Relaxed structures: PtNi7Ge8

In PtNi7Ge8, one Ni atom in 14 (site 4 of 5) was replaced by Fe, Co or Ag. All runs used one cell of 32 atoms, in which the atoms and the lattice relaxed.

PtNi7Ge8 (Cm), relaxed in r2SCAN:
{"group": "Cm", "cell": {"a": 10.736, "b": 6.96, "c": 5.871, "beta": 90.08}, "sites": [["Ge", "2a", 0.2186, 0.5, 0.3934], ["Ge", "2a", 0.2202, 0, 0.4192], ["Ge", "2a", 0.4708, 0, 0.0824], ["Ge", "2a", 0.4719, 0.5, 0.0986], ["Ge", "4b", 0.0341, 0.256, 0.5807], ["Ge", "4b", 0.2773, 0.2389, 0.9217], ["Ni", "2a", 0.1258, 0.5, 0.8099], ["Ni", "2a", 0.1263, 0, 0.8091], ["Ni", "2a", 0.3788, 0, 0.6905], ["Ni", "4b", 0.1215, 0.247, 0.1934], ["Ni", "4b", 0.3735, 0.2444, 0.306], ["Pt", "2a", 0.3746, 0.5, 0.6933]]}

PtNi7Ge8 (Cm), relaxed in PBEsol:
{"group": "Cm", "cell": {"a": 10.73, "b": 6.947, "c": 5.802, "beta": 90.11}, "sites": [["Ge", "2a", 0.2181, 0.5, 0.3892], ["Ge", "2a", 0.2191, 0, 0.4172], ["Ge", "2a", 0.4701, 0.5, 0.1016], ["Ge", "2a", 0.4705, 0, 0.0844], ["Ge", "4b", 0.0352, 0.2567, 0.5833], ["Ge", "4b", 0.278, 0.2382, 0.9194], ["Ni", "2a", 0.1261, 0, 0.8123], ["Ni", "2a", 0.128, 0.5, 0.8137], ["Ni", "2a", 0.3801, 0, 0.687], ["Ni", "4b", 0.1204, 0.2464, 0.1901], ["Ni", "4b", 0.3726, 0.2434, 0.3094], ["Pt", "2a", 0.3755, 0.5, 0.6903]]}

PtNi7Ge8 (Cm), relaxed in r2SCAN+rVV10:
{"group": "Cm", "cell": {"a": 10.714, "b": 6.931, "c": 5.844, "beta": 90.09}, "sites": [["Ge", "2a", 0.2182, 0.5, 0.393], ["Ge", "2a", 0.2197, 0, 0.4191], ["Ge", "2a", 0.4706, 0, 0.0824], ["Ge", "2a", 0.4714, 0.5, 0.0988], ["Ge", "4b", 0.0346, 0.2562, 0.5809], ["Ge", "4b", 0.2776, 0.2387, 0.9216], ["Ni", "2a", 0.1263, 0.5, 0.8109], ["Ni", "2a", 0.1264, 0, 0.8099], ["Ni", "2a", 0.3791, 0, 0.6896], ["Ni", "4b", 0.1212, 0.2469, 0.1924], ["Ni", "4b", 0.3733, 0.2442, 0.307], ["Pt", "2a", 0.3749, 0.5, 0.6924]]}

PtNi7Ge8 (Cm), relaxed in HSE06:
{"group": "Cm", "cell": {"a": 10.845, "b": 6.883, "c": 5.824, "beta": 90.14}, "sites": [["Ge", "2a", 0.2189, 0.5, 0.391], ["Ge", "2a", 0.2199, 0, 0.4193], ["Ge", "2a", 0.4709, 0.5, 0.0988], ["Ge", "2a", 0.471, 0, 0.0824], ["Ge", "4b", 0.0344, 0.2561, 0.5816], ["Ge", "4b", 0.2775, 0.238, 0.9215], ["Ni", "2a", 0.1254, 0, 0.8117], ["Ni", "2a", 0.1271, 0.5, 0.8132], ["Ni", "2a", 0.3794, 0, 0.6886], ["Ni", "4b", 0.1212, 0.2467, 0.1911], ["Ni", "4b", 0.3735, 0.2435, 0.3082], ["Pt", "2a", 0.3745, 0.5, 0.6905]]}

PtNi7Ge8 (Cm), relaxed in HISS:
{"group": "Cm", "cell": {"a": 10.803, "b": 6.819, "c": 5.798, "beta": 90.16}, "sites": [["Ge", "2a", 0.2189, 0.5, 0.3915], ["Ge", "2a", 0.2198, 0, 0.4202], ["Ge", "2a", 0.4708, 0, 0.0814], ["Ge", "2a", 0.4709, 0.5, 0.098], ["Ge", "4b", 0.0345, 0.2561, 0.5807], ["Ge", "4b", 0.2773, 0.2378, 0.9224], ["Ni", "2a", 0.1253, 0, 0.8115], ["Ni", "2a", 0.1269, 0.5, 0.8131], ["Ni", "2a", 0.3794, 0, 0.6891], ["Ni", "4b", 0.1212, 0.2468, 0.1914], ["Ni", "4b", 0.3737, 0.2434, 0.3079], ["Pt", "2a", 0.3743, 0.5, 0.6905]]}

Fe substituting for Ni (site 4 of 5) in PtNi7Ge8 (Cm), 1 in 14, relaxed in r2SCAN:
32
Lattice="0 -6.9097 0 -5.3626 -3.4549 -5.8908 5.3746 3.4549 -5.902" pbc="T T T"
Ni 1.296 -3.455 -9.964
Pt 1.367 0 -9.99
Ge -0.382 -5.165 -9.332
Ge -0.382 -1.745 -9.332
Ge -2.329 -6.91 -8.417
Ge 3.007 -3.455 -8.377
Ge -2.326 -3.455 -8.226
Ge 3.016 0 -8.225
Ni 1.341 -5.135 -7.701
Ni 1.341 -1.775 -7.701
Ni 4.073 -1.733 -7.055
Ni 4.073 1.733 -7.055
Ni -1.303 -5.212 -7.026
Ni -1.303 -1.698 -7.026
Ge 0.319 0 -6.466
Ge 0.302 -3.455 -6.375
Ge -2.968 -8.556 -5.43
Ge -2.968 -5.263 -5.43
Ge 2.42 -5.082 -5.44
Ge 2.42 -1.828 -5.44
Ni -1.345 -6.91 -4.768
Ni -1.345 -3.455 -4.767
Fe 4.014 -3.455 -4.764
Ni 4.024 0 -4.786
Ni 1.29 -3.455 -4.071
Pt 1.36 0 -4.105
Ge -0.354 -5.142 -3.407
Ge -0.354 -1.768 -3.407
Ni 1.381 -5.152 -1.797
Ni 1.381 -1.758 -1.797
Ge 0.324 -3.455 -0.483
Ge 0.276 0 -0.547

Fe substituting for Ni (site 4 of 5) in PtNi7Ge8 (Cm), 1 in 14, relaxed in PBEsol:
32
Lattice="0 -6.8889 0 -5.3633 -3.4445 -5.8233 5.3771 3.4445 -5.8361" pbc="T T T"
Pt 1.361 0 -9.858
Ni 1.286 -3.444 -9.832
Ge -0.387 -5.142 -9.24
Ge -0.387 -1.747 -9.24
Ge -2.321 -6.889 -8.311
Ge 3.02 -3.444 -8.271
Ge -2.322 -3.444 -8.113
Ge 3.023 0 -8.108
Ni 1.353 -5.111 -7.634
Ni 1.353 -1.778 -7.634
Ni 4.088 -1.732 -6.958
Ni 4.088 1.732 -6.958
Ni -1.291 -5.2 -6.929
Ni -1.291 -1.689 -6.929
Ge 0.339 0 -6.41
Ge 0.306 -3.444 -6.31
Ge -2.977 -8.526 -5.358
Ge -2.977 -5.251 -5.358
Ge 2.414 -5.06 -5.367
Ge 2.414 -1.828 -5.367
Ni 4.003 0 -4.757
Ni -1.342 -6.889 -4.732
Ni -1.369 -3.444 -4.734
Fe 4.02 -3.444 -4.723
Ni 1.278 -3.444 -4.001
Pt 1.352 0 -4.043
Ge -0.365 -5.123 -3.382
Ge -0.365 -1.766 -3.382
Ni 1.39 -5.129 -1.797
Ni 1.39 -1.76 -1.797
Ge 0.294 0 -0.555
Ge 0.327 -3.444 -0.489

Fe substituting for Ni (site 4 of 5) in PtNi7Ge8 (Cm), 1 in 14, relaxed in r2SCAN+rVV10:
32
Lattice="0 -6.8834 0 -5.3505 -3.4417 -5.8629 5.3627 3.4417 -5.8744" pbc="T T T"
Ni 1.291 -3.442 -9.912
Pt 1.361 0 -9.938
Ge -0.385 -5.142 -9.289
Ge -0.385 -1.741 -9.289
Ge -2.321 -6.883 -8.376
Ge 3.006 -3.442 -8.337
Ge -2.316 -3.442 -8.184
Ge 3.013 0 -8.184
Ni 1.341 -5.113 -7.671
Ni 1.341 -1.771 -7.671
Ni -1.296 -5.194 -6.987
Ni -1.296 -1.69 -6.987
Ni 4.067 -1.727 -7.017
Ni 4.067 1.727 -7.017
Ge 0.326 0 -6.438
Ge 0.303 -3.442 -6.345
Ge -2.965 -8.522 -5.404
Ge -2.965 -5.244 -5.404
Ge 2.41 -5.062 -5.415
Ge 2.41 -1.822 -5.415
Ni -1.341 -6.883 -4.751
Ni -1.348 -3.442 -4.75
Ni 4.009 0 -4.77
Fe 4.004 -3.442 -4.745
Pt 1.355 0 -4.08
Ni 1.284 -3.442 -4.046
Ge -0.358 -5.122 -3.393
Ge -0.358 -1.762 -3.393
Ni 1.38 -5.132 -1.794
Ni 1.38 -1.752 -1.794
Ge 0.326 -3.442 -0.481
Ge 0.28 0 -0.546

Fe substituting for Ni (site 4 of 5) in PtNi7Ge8 (Cm), 1 in 14, relaxed in HSE06:
32
Lattice="0 -6.8106 0 -5.4157 -3.4053 -5.8578 5.4306 3.4053 -5.8716" pbc="T T T"
Ni 1.304 -3.405 -9.899
Pt 1.374 0 -9.923
Ge -0.395 -5.086 -9.283
Ge -0.395 -1.724 -9.283
Ge -2.344 -6.811 -8.381
Ge 3.044 -3.405 -8.335
Ge -2.342 -3.405 -8.162
Ge 3.042 0 -8.184
Ni 1.352 -5.052 -7.672
Ni 1.352 -1.758 -7.672
Ni -1.312 -5.151 -6.967
Ni -1.312 -1.659 -6.967
Ni 4.119 -1.703 -7.007
Ni 4.119 1.703 -7.007
Ge 0.342 0 -6.422
Ge 0.292 -3.405 -6.344
Ge -2.999 -8.429 -5.4
Ge -2.999 -5.192 -5.4
Ge 2.442 -5.011 -5.422
Ge 2.442 -1.8 -5.422
Ni -1.348 -6.811 -4.751
Ni -1.368 -3.405 -4.759
Ni 4.059 0 -4.787
Fe 4.057 -3.405 -4.744
Pt 1.384 0 -4.061
Ni 1.315 -3.405 -4.05
Ge -0.354 -5.065 -3.389
Ge -0.354 -1.746 -3.389
Ni 1.4 -5.079 -1.799
Ni 1.4 -1.732 -1.799
Ge 0.331 -3.405 -0.483
Ge 0.28 0 -0.536

Fe substituting for Ni (site 4 of 5) in PtNi7Ge8 (Cm), 1 in 14, relaxed in HISS:
32
Lattice="0 -6.7438 0 -5.3963 -3.3719 -5.8364 5.4112 3.3719 -5.8501" pbc="T T T"
Ni 1.3 -3.372 -9.865
Pt 1.37 0 -9.892
Ge -0.398 -5.035 -9.239
Ge -0.398 -1.709 -9.239
Ge -2.335 -6.744 -8.359
Ge 3.034 -3.372 -8.309
Ge 3.031 0 -8.164
Ge -2.333 -3.372 -8.128
Ni 1.345 -5.001 -7.643
Ni 1.345 -1.743 -7.643
Ni 4.104 -1.685 -6.983
Ni 4.104 1.685 -6.983
Ni -1.307 -5.105 -6.938
Ni -1.307 -1.639 -6.938
Ge 0.342 0 -6.393
Ge 0.287 -3.372 -6.321
Ge -2.985 -8.344 -5.384
Ge -2.985 -5.144 -5.384
Ge 2.428 -4.968 -5.416
Ge 2.428 -1.775 -5.416
Ni 4.047 0 -4.768
Ni -1.341 -6.744 -4.729
Ni -1.356 -3.372 -4.74
Fe 4.041 -3.372 -4.723
Ni 1.316 -3.372 -4.048
Pt 1.381 0 -4.042
Ge -0.352 -5.013 -3.369
Ge -0.352 -1.731 -3.369
Ni 1.395 -5.027 -1.791
Ni 1.395 -1.717 -1.791
Ge 0.33 -3.372 -0.474
Ge 0.281 0 -0.532

Co substituting for Ni (site 4 of 5) in PtNi7Ge8 (Cm), 1 in 14, relaxed in r2SCAN:
32
Lattice="0 -6.9273 0 -5.3639 -3.4636 -5.8747 5.3747 3.4636 -5.8849" pbc="T T T"
Pt 1.363 0 -9.956
Ni 1.3 -3.464 -9.939
Ge -0.375 -5.171 -9.307
Ge -0.375 -1.756 -9.307
Ge -2.339 -6.927 -8.37
Ge 3.007 -3.464 -8.35
Ge -2.329 -3.464 -8.206
Ge 3.022 0 -8.193
Ni 1.35 -5.152 -7.681
Ni 1.35 -1.776 -7.681
Ni -1.301 -5.217 -7.014
Ni -1.301 -1.71 -7.014
Ni 4.072 -1.747 -7.024
Ni 4.072 1.747 -7.024
Ge 0.311 0 -6.454
Ge 0.311 -3.464 -6.358
Ge -2.971 -8.579 -5.417
Ge -2.971 -5.275 -5.417
Ge 2.412 -5.098 -5.42
Ge 2.412 -1.829 -5.42
Ni -1.351 -6.927 -4.755
Ni -1.347 -3.464 -4.757
Co 4.019 -3.464 -4.755
Ni 4.024 0 -4.773
Ni 1.297 -3.464 -4.054
Pt 1.356 0 -4.088
Ge -0.359 -5.156 -3.404
Ge -0.359 -1.771 -3.404
Ni 1.371 -5.164 -1.797
Ni 1.371 -1.763 -1.797
Ge 0.285 0 -0.554
Ge 0.32 -3.464 -0.485

Co substituting for Ni (site 4 of 5) in PtNi7Ge8 (Cm), 1 in 14, relaxed in PBEsol:
32
Lattice="0 -6.9035 0 -5.3645 -3.4517 -5.8115 5.3775 3.4517 -5.8234" pbc="T T T"
Ni 1.288 -3.452 -9.815
Pt 1.358 0 -9.833
Ge -0.382 -5.148 -9.221
Ge -0.382 -1.756 -9.221
Ge -2.331 -6.903 -8.273
Ge 3.02 -3.452 -8.254
Ge -2.325 -3.452 -8.096
Ge 3.029 0 -8.083
Ni 1.362 -5.125 -7.619
Ni 1.362 -1.779 -7.619
Ni -1.288 -5.204 -6.922
Ni -1.288 -1.699 -6.922
Ni 4.087 -1.745 -6.933
Ni 4.087 1.745 -6.933
Ge 0.332 0 -6.402
Ge 0.314 -3.452 -6.298
Ge 2.407 -5.075 -5.352
Ge 2.407 -1.829 -5.352
Ge -2.978 -8.545 -5.349
Ge -2.978 -5.262 -5.349
Ni -1.346 -6.903 -4.723
Ni -1.37 -3.452 -4.727
Co 4.024 -3.452 -4.718
Ni 4.003 0 -4.745
Ni 1.282 -3.452 -3.99
Pt 1.349 0 -4.03
Ge -0.37 -5.135 -3.381
Ge -0.37 -1.769 -3.381
Ni 1.38 -5.138 -1.796
Ni 1.38 -1.765 -1.796
Ge 0.303 0 -0.562
Ge 0.322 -3.452 -0.489

Co substituting for Ni (site 4 of 5) in PtNi7Ge8 (Cm), 1 in 14, relaxed in r2SCAN+rVV10:
32
Lattice="0 -6.9 0 -5.3531 -3.45 -5.8459 5.3644 3.45 -5.8565" pbc="T T T"
Ni 1.294 -3.45 -9.885
Pt 1.358 0 -9.902
Ge -0.378 -5.149 -9.263
Ge -0.378 -1.751 -9.263
Ge -2.331 -6.9 -8.328
Ge 3.007 -3.45 -8.31
Ge -2.32 -3.45 -8.162
Ge 3.021 0 -8.15
Ni 1.351 -5.129 -7.649
Ni 1.351 -1.771 -7.649
Ni -1.294 -5.198 -6.974
Ni -1.294 -1.702 -6.974
Ni 4.068 -1.741 -6.985
Ni 4.068 1.741 -6.985
Ge 0.318 0 -6.426
Ge 0.313 -3.45 -6.327
Ge -2.968 -8.544 -5.39
Ge -2.968 -5.256 -5.39
Ge 2.404 -5.077 -5.393
Ge 2.404 -1.823 -5.393
Ni 4.009 0 -4.757
Ni -1.347 -6.9 -4.738
Co 4.012 -3.45 -4.736
Ni -1.351 -3.45 -4.74
Pt 1.351 0 -4.064
Ni 1.291 -3.45 -4.028
Ge -0.363 -5.135 -3.389
Ge -0.363 -1.765 -3.389
Ni 1.37 -5.142 -1.793
Ni 1.37 -1.758 -1.793
Ge 0.29 0 -0.554
Ge 0.322 -3.45 -0.483

Co substituting for Ni (site 4 of 5) in PtNi7Ge8 (Cm), 1 in 14, relaxed in HSE06:
32
Lattice="0 -6.8634 0 -5.4 -3.4317 -5.8273 5.4146 3.4317 -5.8407" pbc="T T T"
Ni 1.305 -3.432 -9.851
Pt 1.373 0 -9.86
Ge -0.382 -5.124 -9.244
Ge -0.382 -1.74 -9.244
Ge -2.347 -6.863 -8.305
Ge 3.032 -3.432 -8.283
Ge -2.339 -3.432 -8.129
Ge 3.044 0 -8.118
Ni 1.36 -5.099 -7.632
Ni 1.36 -1.765 -7.632
Ni 4.108 -1.731 -6.959
Ni 4.108 1.731 -6.959
Ni -1.305 -5.172 -6.944
Ni -1.305 -1.691 -6.944
Ge 0.327 0 -6.405
Ge 0.311 -3.432 -6.311
Ge -2.993 -8.496 -5.37
Ge -2.993 -5.231 -5.37
Ge 2.43 -5.046 -5.378
Ge 2.43 -1.818 -5.378
Ni 4.042 0 -4.76
Ni -1.352 -6.863 -4.729
Ni -1.369 -3.432 -4.738
Co 4.057 -3.432 -4.73
Ni 1.31 -3.432 -4.012
Pt 1.369 0 -4.041
Ge -0.361 -5.107 -3.384
Ge -0.361 -1.757 -3.384
Ni 1.384 -5.114 -1.793
Ni 1.384 -1.749 -1.793
Ge 0.324 -3.432 -0.487
Ge 0.293 0 -0.547

Co substituting for Ni (site 4 of 5) in PtNi7Ge8 (Cm), 1 in 14, relaxed in HISS:
32
Lattice="0 -6.7917 0 -5.3813 -3.3959 -5.8045 5.3967 3.3959 -5.8186" pbc="T T T"
Ni 1.304 -3.396 -9.815
Pt 1.368 0 -9.823
Ge -0.383 -5.07 -9.201
Ge -0.383 -1.722 -9.201
Ge -2.337 -6.792 -8.28
Ge 3.024 -3.396 -8.258
Ge -2.33 -3.396 -8.103
Ge 3.032 0 -8.092
Ni 1.354 -5.042 -7.602
Ni 1.354 -1.75 -7.602
Ni -1.302 -5.119 -6.918
Ni -1.302 -1.672 -6.918
Ni 4.093 -1.712 -6.934
Ni 4.093 1.712 -6.934
Ge 0.328 0 -6.376
Ge 0.31 -3.396 -6.28
Ge -2.981 -8.405 -5.354
Ge -2.981 -5.178 -5.354
Ge 2.423 -4.991 -5.366
Ge 2.423 -1.8 -5.366
Ni -1.343 -6.792 -4.71
Ni -1.363 -3.396 -4.719
Co 4.047 -3.396 -4.71
Ni 4.029 0 -4.74
Ni 1.309 -3.396 -3.999
Pt 1.366 0 -4.026
Ge -0.359 -5.052 -3.365
Ge -0.359 -1.74 -3.365
Ni 1.377 -5.059 -1.785
Ni 1.377 -1.733 -1.785
Ge 0.323 -3.396 -0.477
Ge 0.29 0 -0.539

Ag substituting for Ni (site 4 of 5) in PtNi7Ge8 (Cm), 1 in 14, relaxed in r2SCAN:
32
Lattice="0 -7.0498 0 -5.3883 -3.5249 -5.9172 5.381 3.5249 -5.9104" pbc="T T T"
Ni 1.361 -3.525 -10.002
Pt 1.353 0 -10.014
Ge -0.3 -5.148 -9.288
Ge -0.3 -1.902 -9.288
Ge 3.029 -3.525 -8.372
Ge -2.441 -7.05 -8.272
Ge 3.038 0 -8.259
Ge -2.373 -3.525 -8.247
Ni 1.385 -5.261 -7.708
Ni 1.385 -1.789 -7.708
Ni -1.319 -5.286 -7.064
Ni -1.319 -1.764 -7.064
Ni 4.065 -1.77 -7.076
Ni 4.065 1.77 -7.076
Ge 0.248 0 -6.515
Ge 0.321 -3.525 -6.401
Ge 2.307 -5.31 -5.496
Ge 2.307 -1.74 -5.496
Ge -2.981 -8.747 -5.445
Ge -2.981 -5.353 -5.445
Ni -1.368 -7.05 -4.765
Ni -1.35 -3.525 -4.8
Ag 4.005 -3.525 -4.804
Ni 4.025 0 -4.775
Ni 1.313 -3.525 -4.093
Pt 1.312 0 -4.067
Ge -0.373 -5.227 -3.443
Ge -0.373 -1.822 -3.443
Ni 1.35 -5.229 -1.813
Ni 1.35 -1.82 -1.813
Ge 0.385 0 -0.692
Ge 0.298 -3.525 -0.484

Ag substituting for Ni (site 4 of 5) in PtNi7Ge8 (Cm), 1 in 14, relaxed in PBEsol:
32
Lattice="0 -7.0303 0 -5.388 -3.5151 -5.8386 5.3831 3.5151 -5.8341" pbc="T T T"
Pt 1.339 0 -9.864
Ni 1.352 -3.515 -9.847
Ge -0.319 -5.132 -9.178
Ge -0.319 -1.898 -9.178
Ge 3.048 -3.515 -8.252
Ge -2.415 -7.03 -8.149
Ge -2.367 -3.515 -8.113
Ge 3.045 0 -8.133
Ni 1.398 -5.239 -7.63
Ni 1.398 -1.791 -7.63
Ni 4.08 -1.764 -6.963
Ni 4.08 1.764 -6.963
Ni -1.305 -5.271 -6.943
Ni -1.305 -1.759 -6.943
Ge 0.27 0 -6.452
Ge 0.333 -3.515 -6.328
Ge -2.995 -8.718 -5.36
Ge -2.995 -5.342 -5.36
Ge 2.303 -5.291 -5.411
Ge 2.303 -1.739 -5.411
Ni -1.375 -3.515 -4.766
Ag 4.006 -3.515 -4.759
Ni -1.367 -7.03 -4.727
Ni 3.999 0 -4.735
Ni 1.314 -3.515 -4.019
Pt 1.3 0 -3.993
Ge -0.383 -5.204 -3.418
Ge -0.383 -1.826 -3.418
Ni 1.36 -5.206 -1.811
Ni 1.36 -1.824 -1.811
Ge 0.396 0 -0.702
Ge 0.304 -3.515 -0.485

Ag substituting for Ni (site 4 of 5) in PtNi7Ge8 (Cm), 1 in 14, relaxed in r2SCAN+rVV10:
32
Lattice="0 -7.0237 0 -5.3778 -3.5119 -5.8811 5.3719 3.5119 -5.8756" pbc="T T T"
Ni 1.355 -3.512 -9.935
Pt 1.347 0 -9.948
Ge -0.307 -5.129 -9.233
Ge -0.307 -1.894 -9.233
Ge 3.03 -3.512 -8.321
Ge -2.428 -7.024 -8.221
Ge -2.364 -3.512 -8.192
Ge 3.039 0 -8.208
Ni 1.386 -5.24 -7.67
Ni 1.386 -1.783 -7.67
Ni -1.312 -5.267 -7.011
Ni -1.312 -1.756 -7.011
Ni 4.062 -1.763 -7.026
Ni 4.062 1.763 -7.026
Ge 0.257 0 -6.48
Ge 0.326 -3.512 -6.364
Ge 2.3 -5.288 -5.462
Ge 2.3 -1.736 -5.462
Ge -2.982 -8.713 -5.411
Ge -2.982 -5.335 -5.411
Ni -1.353 -3.512 -4.779
Ag 3.998 -3.512 -4.782
Ni 4.01 0 -4.754
Ni -1.365 -7.024 -4.745
Ni 1.311 -3.512 -4.063
Pt 1.308 0 -4.037
Ge -0.378 -5.207 -3.426
Ge -0.378 -1.817 -3.426
Ni 1.351 -5.209 -1.809
Ni 1.351 -1.815 -1.809
Ge 0.389 0 -0.69
Ge 0.302 -3.512 -0.481

Ag substituting for Ni (site 4 of 5) in PtNi7Ge8 (Cm), 1 in 14, relaxed in HSE06:
32
Lattice="0 -6.9203 0 -5.4838 -3.4602 -5.8635 5.4819 3.4602 -5.8618" pbc="T T T"
Ni 1.392 -3.46 -9.894
Pt 1.367 0 -9.911
Ge -0.31 -5.042 -9.196
Ge -0.31 -1.879 -9.196
Ge 3.101 -3.46 -8.31
Ge -2.463 -6.92 -8.191
Ge -2.424 -3.46 -8.16
Ge 3.091 0 -8.194
Ni 1.415 -5.154 -7.662
Ni 1.415 -1.766 -7.662
Ni -1.336 -5.188 -6.974
Ni -1.336 -1.732 -6.974
Ni 4.146 -1.737 -7.001
Ni 4.146 1.737 -7.001
Ge 0.274 0 -6.461
Ge 0.331 -3.46 -6.336
Ge 2.349 -5.21 -5.458
Ge 2.349 -1.711 -5.458
Ge -3.043 -8.58 -5.401
Ge -3.043 -5.261 -5.401
Ni -1.376 -6.92 -4.751
Ni -1.394 -3.46 -4.786
Ag 4.093 -3.46 -4.781
Ni 4.077 0 -4.755
Ni 1.359 -3.46 -4.046
Pt 1.337 0 -4.012
Ge -0.378 -5.123 -3.419
Ge -0.378 -1.797 -3.419
Ni 1.374 -5.118 -1.816
Ni 1.374 -1.802 -1.816
Ge 0.401 0 -0.69
Ge 0.301 -3.46 -0.466

Ag substituting for Ni (site 4 of 5) in PtNi7Ge8 (Cm), 1 in 14, relaxed in HISS:
32
Lattice="0 -6.8527 0 -5.4676 -3.4263 -5.8371 5.4683 3.4263 -5.8377" pbc="T T T"
Ni 1.39 -3.426 -9.854
Pt 1.366 0 -9.869
Ge -0.308 -4.989 -9.147
Ge -0.308 -1.863 -9.147
Ge 3.096 -3.426 -8.282
Ge -2.455 -6.853 -8.157
Ge 3.085 0 -8.163
Ge -2.417 -3.426 -8.126
Ni 1.41 -5.103 -7.629
Ni 1.41 -1.75 -7.629
Ni 4.134 -1.721 -6.974
Ni 4.134 1.721 -6.974
Ni -1.332 -5.137 -6.943
Ni -1.332 -1.715 -6.943
Ge 0.277 0 -6.428
Ge 0.334 -3.426 -6.302
Ge -3.034 -8.494 -5.384
Ge -3.034 -5.211 -5.384
Ge 2.343 -5.159 -5.443
Ge 2.343 -1.694 -5.443
Ni -1.386 -3.426 -4.764
Ag 4.085 -3.426 -4.763
Ni -1.368 -6.853 -4.731
Ni 4.07 0 -4.735
Ni 1.358 -3.426 -4.032
Pt 1.338 0 -3.995
Ge -0.378 -5.073 -3.398
Ge -0.378 -1.779 -3.398
Ni 1.369 -5.067 -1.808
Ni 1.369 -1.786 -1.808
Ge 0.401 0 -0.685
Ge 0.301 -3.426 -0.46
